Crystal record: Cs2CuCr3F12 (R-3m)

The starting structure is that of Cs2LiV3F12 (R-3m), with V replaced by Cr, and Li replaced by Cu.

Method
VASP relaxed the atoms and the lattice in PBE+U, with PBE PAW potentials (F, Cr_pv, Cu, Cs_sv), a 520 eV cutoff, Gaussian smearing of 0.05 eV, U = 3.7 eV on Cr d and 4×4×4 k-points along the computed cell's own vectors. r2SCAN was run once at that geometry, with no U, from the same starting spins. Its potential for Cr has the 3p shell in the core. The spins are collinear and spin–orbit coupling is left out, so no moment has an orbital part. An atom's moment is the part within a sphere round it, so the atoms' moments needn't add up to the cell's. In a test, such moments on V to Ni lay typically 0.2 to 0.4 μB from measured ordered moments. In a test, a search of spin orders like the one below ended with antiparallel spins for three in four known antiferromagnets, and with parallel ones for seven in eight ferromagnets.

Computing times, on virtual CPUs of a shared Intel Xeon server
Method | k-points | Work | Runs | Total CPU time
PBE+U (VASP) | 4×4×4 | 1 cell of 18 atoms, relaxed | 6 | 9.7 h
r2SCAN (VASP) | 4×4×4 | 1 cell of 18 atoms, fixed geometry | 1 | 11 h
A total includes any relaxation, mostly from another method's geometry, and further runs for band edges, spin states, other properties or references, whose cells and meshes can differ.

In a metal, r2SCAN tends to overstate moments. The PBE+U formation energy is against the pure elements, each relaxed by the same method but with no U on Cr. It includes the fitted corrections of Wang et al. (2021) that the Materials Project uses: −0.462 eV for each F and −1.999 eV for each Cr. In a test on known compounds, such values lay typically 0.05 eV per atom from measured enthalpies, and over 0.18 in one case of ten. It doesn't show whether the crystal is stable against other compounds.

Structure
The crystal is trigonal (R-3m). Its 18-atom cell in JSON:
{"lattice_angstrom": [[3.7327, 2.155, 6.1981], [-3.7327, 2.155, 6.1981], [0.0, -4.3101, 6.1981]], "species": ["F", "F", "F", "F", "F", "F", "F", "F", "F", "F", "F", "F", "Cr", "Cr", "Cr", "Cu", "Cs", "Cs"], "fractional": [[0.926, 0.3115, 0.3115], [0.3447, 0.924, 0.924], [0.3115, 0.3115, 0.926], [0.924, 0.924, 0.3447], [0.924, 0.3447, 0.924], [0.3115, 0.926, 0.3115], [0.074, 0.6885, 0.6885], [0.6553, 0.076, 0.076], [0.6885, 0.6885, 0.074], [0.076, 0.076, 0.6553], [0.076, 0.6553, 0.076], [0.6885, 0.074, 0.6885], [0.5, 0.0, 0.0], [0.0, 0.0, 0.5], [0.0, 0.5, 0.0], [0.0, 0.0, 0.0], [0.3717, 0.3717, 0.3717], [0.6283, 0.6283, 0.6283]]}

Spin moments in μB, in the same order of atoms:
PBE+U: −0.01 0.00 −0.01 0.00 0.00 −0.01 −0.01 0.00 −0.01 0.00 0.00 −0.01 3.02 3.02 3.02 −0.28 0.00 0.00
r2SCAN: 0.01 0.02 0.01 0.02 0.02 0.01 0.01 0.02 0.01 0.02 0.02 0.01 2.97 2.97 2.97 0.23 0.00 0.00

Results
Net spin moment of the 18-atom cell: PBE+U gives 9.00 μB, r2SCAN gives 9.56 μB
Formation energy: PBE+U gives −2.895 eV/atom
Volume: PBE+U gives 16.62 Å³ per atom

In PBE+U the state given has parallel spins, and no gap or one of under 0.1 eV. Its spins started with sizes of 4 μB on Cr and 1 μB on Cu. The crystal was first relaxed from a start with parallel spins, and one other pattern of signs was then tried at that geometry. The first state is the one given. The other had antiparallel spins that don't cancel, with a net moment of 3.00 μB for this cell, and lay 7 meV per atom of Cr above it. So small a difference leaves the true order open. The relaxation kept the symmetry of the atoms and their starting spins. Any distortions of under 0.02 Å were then averaged out. r2SCAN reached another spin state than PBE+U did.